Crystal record: HfTi7Ta4Fe4 (C2/m)

HfTi7Ta4Fe4 was derived from Ti2TaMn (I4/mmm) by replacing Mn by Fe, then replacing 12.5% of the Ti by Hf in an ordered pattern.

VASP relaxed the cell in r2SCAN, with PBE PAW potentials (Ti_sv, Fe, Hf_pv, Ta_pv), a 450 eV cutoff, Gaussian smearing of 0.1 eV. A copy was also relaxed with PBEsol (VASP).

Computing times, on virtual CPUs of a shared Intel Xeon server
Method | k-points | One run
r2SCAN (VASP) | 5×6×6 | not given
PBEsol (VASP) | 5×6×6 | not given
PBEsol+DMFT (w2dynamics) | 6×6×6 | 30 min on 16 CPUs
One run is the wall time to compute the 16-atom cell from scratch, at fixed geometry with those k-points, plus any analysis of its bands, orbitals and charges, which differs between methods. DMFT's k-points and times are for primitive cells, which can have fewer atoms, and one run covers its bands and all the iterations of its loop.

r2SCAN tends to overstate a metal's moments. Bulk HfTi7Ta4Fe4 was computed with parallel spins. At its relaxed geometry under PBEsol, one antiparallel start ends within 15 meV per magnetic atom, so the true order is left open. That test may not hold for r2SCAN, which finds much larger moments.

The crystal is monoclinic (C2/m). Its primitive cell in extended XYZ format, in Å:
16
Lattice="-4.317 -4.3012 0 -4.3175 4.3017 0 -2.1587 2.1508 -6.8195" pbc="T T T"
Hf -4.317 2.151 0
Ti -4.317 -2.15 0
Ti -2.159 0 0
Ti -6.476 0 0
Ti -6.473 2.132 -4.884
Ti -6.479 -2.132 -4.884
Ti -4.314 -0.018 -1.935
Ti -8.637 0.019 -1.935
Fe -6.476 0 -3.407
Fe -6.476 4.302 -3.423
Fe -4.317 2.151 -3.396
Fe -8.635 2.151 -3.413
Ta -6.498 2.156 -1.915
Ta -6.453 -2.155 -1.915
Ta -4.34 0.005 -4.905
Ta -8.612 -0.004 -4.905

Property | Method and value
Formation energy (eV/atom) | r2SCAN gives −0.022, PBEsol gives −0.126
Spin moment per atom (μB) | r2SCAN gives 0.13, PBEsol gives 0.04
Volume per atom (Å³) | r2SCAN gives 15.83, PBEsol gives 15.12

It has no band gap in r2SCAN, and the states at the Fermi level are mainly Ti d and Ta d. Dynamical mean-field theory (PBEsol+DMFT in w2dynamics; U = 6.6 eV and J = 0.82 eV on Fe d; U = 3.7 eV and J = 0.57 eV on Ti d) describes the paramagnet at 600 K. Such results depend on U and J. The paramagnet is a Fermi liquid. It has a mass enhancement of 1.3 and no large unscreened d moment.

At 0 K, the machine-learned potential MACE-MPA-0 finds no imaginary vibration in a supercell of 64 atoms. Its r2SCAN energy of mixing from Ti2TaFe and Hf2TaFe in the I4/mmm structure is +8 meV/atom.